Crystal record: SnAsF (F-43m)

SnAsF was built from ZrAsF (F-43m; itself made from CeO2 by substitution) by replacing Zr by Sn.

GPAW relaxed the cell in PBE, with GPAW's PBE PAW data sets, plane waves to 600 eV, Gaussian smearing of 0.02 eV. That geometry also served for the hybrid PBE0 (VASP). A copy was also relaxed with the machine-learned potential SevenNet-0.

Computing times, on virtual CPUs of a shared server
Method | k-points | One run
PBE (GPAW) | 8×8×8 | 57 s on 1 CPU
PBE0 (VASP) | 4×4×4 | not given
SevenNet-0 | n/a | under 1 s on 1 CPU
One run is the wall time to compute the 3-atom cell from scratch, at fixed geometry with those k-points, plus any analysis of its bands, orbitals and charges, which differs between methods.

A machine-learned potential finds that this structure, once disturbed, distorts and gains at least 27 meV per atom. A review of the runs doubts the band gap from PBE0 (VASP), as the k-mesh, or the interpolation on it, may be too coarse.

The crystal is cubic (F-43m). Its primitive cell in JSON:
{"lattice_angstrom": [[0.0, 3.1104, 3.1104], [3.1104, 0.0, 3.1104], [3.1104, 3.1104, 0.0]], "species": ["F", "As", "Sn"], "fractional": [[0.25, 0.25, 0.25], [0.75, 0.75, 0.75], [0.0, 0.0, 0.0]]}

Sn has 4 As at 2.69 and 4 F at 2.69 Å.

Property | PBE | PBE0 | SevenNet-0
Band gap (eV) | 0.00 | 0.65 | n/a
Formation energy (eV/atom) | −0.922 | n/a | −0.831
Volume per atom (Å³) | 20.06 | n/a | 20.58
Highest TO phonon at Γ (cm⁻¹) | 219 | n/a | 192

It has no band gap in PBE.

At 0 K, SevenNet-0 finds it unstable, with imaginary vibration at the zone centre (down to 78i cm⁻¹).